Relaxed structures: WVS2Te2

In WVS2Te2, one Te atom in 8 (next to 3 V) was replaced by Br, I or Bi. All runs used one cell of 24 atoms, in which the atoms and the lattice relaxed.

Br substituting for Te (next to 3 V) in WVS2Te2 (P3m1), 1 in 8, spin-polarized, relaxed in PBE+D3(BJ) (GPAW):
{"group": "P3m1", "cell": {"a": 6.627, "c": 12.565}, "sites": [["Br", "1a", 0, 0, 0.8685], ["S", "1a", 0, 0, 0.6272], ["S", "1c", "2/3", "1/3", 0.1229], ["S", "3d", 0.001, 0.5005, 0.6278], ["S", "3d", 0.1665, 0.333, 0.1226], ["Te", "1c", "2/3", "1/3", 0.3938], ["Te", "3d", 0.1668, 0.3335, 0.394], ["Te", "3d", 0.5001, 0.0001, 0.8847], ["V", "1c", "2/3", "1/3", 0.7341], ["V", "3d", 0.1683, 0.3365, 0.7351], ["W", "1a", 0, 0, 0.2404], ["W", "3d", 0.0002, 0.5001, 0.2403]]}

I substituting for Te (next to 3 V) in WVS2Te2 (P3m1), 1 in 8, spin-polarized, relaxed in PBE+D3(BJ) (GPAW):
{"group": "P3m1", "cell": {"a": 6.661, "c": 12.591}, "sites": [["I", "1a", 0, 0, 0.8816], ["S", "1a", 0, 0, 0.6296], ["S", "1c", "2/3", "1/3", 0.1237], ["S", "3d", 0.1668, 0.3336, 0.1237], ["S", "3d", 0.5001, 0.0001, 0.6262], ["Te", "1c", "2/3", "1/3", 0.3934], ["Te", "3d", 0, 0.5, 0.8824], ["Te", "3d", 0.1666, 0.3333, 0.3935], ["V", "1c", "2/3", "1/3", 0.7325], ["V", "3d", 0.1705, 0.3409, 0.733], ["W", "1a", 0, 0, 0.2407], ["W", "3d", 0.5001, 0.0001, 0.2408]]}

Bi substituting for Te (next to 3 V) in WVS2Te2 (P3m1), 1 in 8, spin-polarized, relaxed in PBE+D3(BJ) (GPAW):
{"group": "P3m1", "cell": {"a": 6.634, "c": 12.731}, "sites": [["Bi", "1a", 0, 0, 0.9009], ["S", "1a", 0, 0, 0.6276], ["S", "1c", "2/3", "1/3", 0.1251], ["S", "3d", 0.1666, 0.3333, 0.1256], ["S", "3d", 0.501, 0.0021, 0.624], ["Te", "1c", "2/3", "1/3", 0.3933], ["Te", "3d", 0.1666, 0.3332, 0.3932], ["Te", "3d", 0.5004, 0.0009, 0.8801], ["V", "1c", "2/3", "1/3", 0.7318], ["V", "3d", 0.1685, 0.3369, 0.7283], ["W", "1a", 0, 0, 0.242], ["W", "3d", 0.5002, 0.0004, 0.2418]]}
